Crystal record: Rb2V2CrO7 (P-421m)

The starting structure is that of K2CoV2O7 (P-421m), with Co replaced by Cr, and K replaced by Rb.

VASP relaxed the atoms and the lattice in PBE+U, with PBE PAW potentials (O, V_pv, Cr_pv, Rb_sv), a 520 eV cutoff, Gaussian smearing of 0.05 eV, U = 3.25 eV on V d, U = 3.7 eV on Cr d and 3×3×4 k-points along the computed cell's own vectors. r2SCAN was run once at that geometry, with no U, from the same starting spins. Its potential for Cr has the 3p shell in the core. The spins are collinear and spin–orbit coupling is left out, so no moment has an orbital part. An atom's moment is the part within a sphere round it, so the atoms' moments needn't add up to the cell's. In a test, such moments on V to Ni lay typically 0.2 to 0.4 μB from measured ordered moments. In a test, a search of spin orders like the one below ended with antiparallel spins for three in four known antiferromagnets, and with parallel ones for seven in eight ferromagnets.

Computing times, on virtual CPUs of a shared Intel Xeon server
Method | k-points | Work | Runs | Total CPU time
PBE+U (VASP) | 3×3×4 | 1 cell of 24 atoms, relaxed | 3 | 70 min
r2SCAN (VASP) | 3×3×4 | 1 cell of 24 atoms, fixed geometry | 1 | 63 min
A total includes any relaxation, mostly from another method's geometry, and further runs for band edges, spin states, other properties or references, whose cells and meshes can differ.

The PBE+U formation energy is against the pure elements, each relaxed by the same method but with no U on V or Cr. It includes the fitted corrections of Wang et al. (2021) that the Materials Project uses: −0.687 eV for each O, −1.700 eV for each V and −1.999 eV for each Cr. In a test on known compounds, such values lay typically 0.05 eV per atom from measured enthalpies, and over 0.18 in one case of ten. It doesn't show whether the crystal is stable against other compounds.

The crystal is tetragonal, P-421m (No. 113), with a = 9.046 Å, c = 5.732 Å. These and the sites are of the conventional cell, and the computed one has 24 atoms.

Element | Site | Position | Spin moment in PBE+U (μB) | Spin moment in r2SCAN (μB)
O | 2c | 0, 1/2, 0.1226 | 0.00 | 0.00
O | 4e | 0.6348, 0.1348, 0.2806 | 0.00 | 0.00
O | 8f | 0.0877, 0.1910, 0.1202 | −0.04 | −0.04
V | 4e | 0.1353, 0.3647, 0.0128 | 0.14 | 0.17
Cr | 2a | 0, 0, 0 | 3.64 | 3.55
Rb | 4e | 0.3354, 0.1646, 0.4907 | 0.00 | 0.00

Net spin moment of the 24-atom cell: PBE+U gives 8.00 μB, r2SCAN gives 8.00 μB
Formation energy: PBE+U gives −2.359 eV/atom
Volume: PBE+U gives 19.54 Å³ per atom

In PBE+U the state given has parallel spins, and a gap at the computed k-points. Its spins started with sizes of 3 μB on V and 4 μB on Cr. The crystal was first relaxed from a start with parallel spins, and one other pattern of signs was then tried at that geometry. The first state is the one given. The other had antiparallel spins that cancel, and lay 2 meV per atom of Cr above it. So small a difference leaves the true order open. The relaxation kept the symmetry of the atoms and their starting spins. Any distortions of under 0.02 Å were then averaged out.